Orthorhombic YGaAlN3 from first principles

YGaAlN3 was modelled from YScAlN3 (Imm2; itself made from ScN by substitution) by replacing Sc by Ga.

Method
We optimised the atoms and lattice with plane-wave PBE in VASP, keeping the symmetry. For comparison we relaxed it with the machine-learned potential PET-OMat-S.

Computing times, on virtual CPUs of a shared server
Method | k-points | One run
PBE (VASP) | 9×9×9 | 2.2 min on 1 CPU
PET-OMat-S | n/a | under 1 s on 1 CPU
One run is the wall time to compute the 6-atom cell from scratch, at fixed geometry with those k-points, plus any analysis of its bands, orbitals and charges, which differs between methods.

A machine-learned potential finds that this structure, once disturbed, distorts and gains at least 215 meV per atom.

Properties
Band gap (eV): PBE gives 1.37
Formation energy (eV/atom): PBE gives −0.809, PET-OMat-S gives −0.864
Volume per atom (Å³): PBE gives 11.19, PET-OMat-S gives 11.16
Harmonic-mean electron mass (m_e): PBE gives 0.179
Harmonic-mean hole mass (m_e): PBE gives 0.42

In PBE the gap is direct; the valence edge is mainly N p; the conduction edge is mainly N s, Ga s and Y d.

Stability
At 0 K, PET-OMat-S finds it unstable, with imaginary vibration at the zone centre (down to 228i cm⁻¹).

Structure
Orthorhombic, Imm2 (No. 44), with a = 3.104 Å, b = 4.635 Å, c = 9.336 Å
N 2b (1/2, 0, 0.153), 2b (0, 1/2, 0.356), 2b (1/2, 0, 0.481)
Al 2a (0, 0, 0.999)
Ga 2a (0, 0, 0.340)
Y 2a (0, 0, 0.671)

Y has 6 N at 2.32 to 2.35 Å; Al has 6 N at 2.05 to 2.32 Å; Ga has 6 N at 2.04 to 2.34 Å.